Computed properties of InAl4N4As (I-4)

InAl4N4As was modelled from GaAl4P4As (I-4; itself made from AlP by substitution) by replacing Ga by In, then replacing P by N.

How was it computed?
r2SCAN: meta-GGA DFT (VASP), gave the structure
HSE06: hybrid DFT (VASP), relaxed for itself
PBEsol: plane-wave DFT (VASP), relaxed for itself

Computing times, on virtual CPUs of a shared Intel Xeon server
Method | k-points | One run
r2SCAN (VASP) | 5×5×5 | 2.6 min on 1 CPU
PBEsol (VASP) | 5×5×5 | 60 s on 1 CPU
HSE06 (VASP) | 3×3×3 | 2.1 min on 8 CPUs
One run is the wall time to compute the 10-atom cell from scratch, at fixed geometry with those k-points, plus any analysis of its bands, orbitals and charges, which differs between methods. Semilocal runs correct the energies, forces and stresses of HSE06 (VASP) for a coarse k-mesh, and a single run's time leaves them out.

The hardness isn't simulated, but is estimated as 0.151 times the shear modulus, by Teter's empirical rule. In tests on known covalent crystals, that was typically within 20% of the measured hardness, and at times 50% off. It leaves out the hardening of real samples by alloying, dopants and other defects. The HSE06 k-mesh is coarse, which can put its gap about 0.05 eV off.

Where are the atoms?
data_InAl4N4As
_symmetry_space_group_name_H-M 'I-4'
_symmetry_Int_Tables_number 82
_cell_length_a 7.409
_cell_length_b 7.409
_cell_length_c 4.828
_cell_angle_alpha 90
_cell_angle_beta 90
_cell_angle_gamma 90
loop_
_atom_site_label
_atom_site_fract_x
_atom_site_fract_y
_atom_site_fract_z
Al1 0.2787 0.3834 0.297
N1 0.1048 0.2924 0.0329
In1 0.5 0 0.25
As1 0 0 0.5

Al has 1 As at 2.34 and 3 N at 1.91 to 1.93 Å; In has 4 N at 2.20 Å.

What does the calculation predict?
Property | r2SCAN | HSE06 | PBEsol
Band gap (eV) | 2.00 | 2.59 | 1.46
Formation energy (eV/atom) | −0.989 | −0.880 | −0.850
Volume per atom (Å³) | 13.25 | 13.19 | 13.27
Mean static permittivity | n/a | n/a | 11.6
Bulk modulus (GPa) | 156 | n/a | 149
Vickers hardness estimate (GPa) | 12.9 | n/a | 11.5

In r2SCAN the gap is indirect; the valence edge is mainly N p and As p.

What is known of its stability?
At 0 K, PBEsol finds no imaginary vibration at the zone centre.